Crystal record: Ti8Si7Ge (Pmmm)

The starting structure is that of TiSi (Pmm2), with 1/8 of the Si replaced by Ge in one ordered arrangement.

Our DFT code relaxed the cell in r2SCAN, with our DFT code's soft PAW datasets, plane waves to 500 eV, Gaussian smearing of 0.1 eV. That geometry also served for all-electron PBE (FLEUR). A copy was also relaxed with PBEsol (our DFT code) and the machine-learned potential PET-OMat-S.

Computing times, on virtual CPUs of a shared Intel Xeon (Granite Rapids) server
Method | k-points | One run
r2SCAN (our DFT code) | 9×4×4 | 1.9 min on 2 CPUs
r2SCAN (VASP) | 9×4×4 | not given
PBEsol (our DFT code) | 9×4×4 | 2.5 min on 1 CPU
PBE (FLEUR) | 9×4×4 | not given
SCAN (VASP) | 9×4×4 | not given
PET-OMat-S | n/a | under 1 s on 1 CPU
One run is the wall time to compute the 16-atom cell from scratch, at fixed geometry with those k-points, plus any analysis of its bands, orbitals and charges, which differs between methods.

The density of states is a broadened average over interpolated bands, and can be 20% or more from the value at the Fermi level itself. The k-mesh alone can make changes of about 3% in the density of states, so its trend here is hardly resolved.

data_Ti8Si7Ge
_symmetry_space_group_name_H-M 'Pmmm'
_symmetry_Int_Tables_number 47
_cell_length_a 3.65
_cell_length_b 7.628
_cell_length_c 8.363
_cell_angle_alpha 90
_cell_angle_beta 90
_cell_angle_gamma 90
loop_
_atom_site_label
_atom_site_fract_x
_atom_site_fract_y
_atom_site_fract_z
Si1 0 0 0.5
Si2 0.5 0.5 0.2382
Si3 0.5 0 0.2515
Si4 0 0 0
Si5 0 0.5 0
Ti1 0 0.2489 0.2485
Ti2 0.5 0.2464 0.5
Ti3 0.5 0.2466 0
Ge1 0 0.5 0.5

At 0 K, PBEsol finds no imaginary vibration at the zone centre.

Property | r2SCAN | PBEsol | PET-OMat-S | PBE
Formation energy (eV/atom) | −0.527 | −0.610 | −0.529 | n/a
Volume per atom (Å³) | 14.55 | 14.29 | 14.90 | n/a
Bulk modulus (GPa) | n/a | 142 | 123 | n/a
Density of states within 0.4 eV of E_F (states/eV per atom) | 0.54 | 0.59 | n/a | 0.60
Highest phonon at Γ (cm⁻¹) | n/a | 383 | 380 | n/a

It has no band gap in r2SCAN, and the states at the Fermi level are mainly Ti d.